Relaxed structures: ZrC

The amount of Ta in ZrC was varied, by putting it in place of one Zr atom in cells of 32, 16 and 8 atoms. In each cell the atoms and the lattice relaxed.

Ta substituting for Zr in ZrC (Fm-3m), 6.25% Ta, relaxed in PBEsol (VASP):
{"group": "Im-3m", "cell": {"a": 9.31}, "sites": [["C", "8c", 0.25, 0.25, 0.25], ["C", "12d", 0, 0.25, 0.5], ["C", "12e", 0, 0, 0.244], ["Ta", "2a", 0, 0, 0], ["Zr", "6b", 0, 0, 0.5], ["Zr", "24h", 0, 0.2495, 0.2495]]}

Ta substituting for Zr in ZrC (Fm-3m), 12.5% Ta, relaxed in PBEsol (VASP):
{"group": "Fm-3m", "cell": {"a": 9.277}, "sites": [["C", "8c", 0.25, 0.25, 0.25], ["C", "24e", 0, 0, 0.2448], ["Ta", "4a", 0, 0, 0], ["Zr", "4b", 0, 0, 0.5], ["Zr", "24d", 0, 0.25, 0.25]]}

Ta substituting for Zr in ZrC (Fm-3m), 25% Ta, relaxed in PBEsol (VASP):
{"group": "Pm-3m", "cell": {"a": 4.606}, "sites": [["C", "1b", 0.5, 0.5, 0.5], ["C", "3d", 0, 0, 0.5], ["Ta", "1a", 0, 0, 0], ["Zr", "3c", 0, 0.5, 0.5]]}
